Computed properties of Hg5Se2Te3 (Immm)

This crystal was derived from Pb5Se2Te3 (Immm; itself made from PbTe by substitution) by replacing Pb by Hg.

The geometry is from r2SCAN (VASP, 450 eV cutoff) under symmetry constraints. Values from PBEsol (VASP) and the machine-learned potential PET-OMat-S follow a separate relaxation.

Computing times, on virtual CPUs of a shared Intel Xeon server
Method | k-points | One run
r2SCAN (VASP) | 7×7×7 | not given
r2SCAN (GPAW) | 7×7×7 | 33 min on 8 CPUs
PBEsol (VASP) | 7×7×7 | not given
HLE17 (VASP) | 7×7×7 | not given
HSE06 (VASP) | 4×4×4 | not given
PET-OMat-S | n/a | under 1 s on 1 CPU
One run is the wall time to compute the 10-atom cell from scratch, at fixed geometry with those k-points, plus any analysis of its bands, orbitals and charges, which differs between methods.

A machine-learned potential finds that this structure, once disturbed, distorts and gains at least 82 meV per atom. The density of states is a broadened average over interpolated bands, and can be 20% or more from the value at the Fermi level itself.

data_Hg5Se2Te3
_symmetry_space_group_name_H-M 'Immm'
_symmetry_Int_Tables_number 71
_cell_length_a 4.176
_cell_length_b 6.014
_cell_length_c 21.15
_cell_angle_alpha 90
_cell_angle_beta 90
_cell_angle_gamma 90
loop_
_atom_site_label
_atom_site_fract_x
_atom_site_fract_y
_atom_site_fract_z
Se1 0 0 0.2968
Te1 0 0 0.1059
Te2 0 0 0.5
Hg1 0 0.5 0.1056
Hg2 0.5 0 0.2076
Hg3 0.5 0 0

At 0 K, PET-OMat-S finds it unstable, with imaginary vibration at the zone centre (down to 73i cm⁻¹).

Property | Method and value
Formation energy (eV/atom) | r2SCAN gives −0.062, PBEsol gives −0.073, PET-OMat-S gives −0.009
Volume per atom (Å³) | r2SCAN gives 26.56, PBEsol gives 25.47, PET-OMat-S gives 27.32
Density of states at E_F (states/eV per atom) | r2SCAN gives 0.53, PBEsol gives 0.55

It has no band gap in r2SCAN, and the states at the Fermi level are mainly Te p and Se p.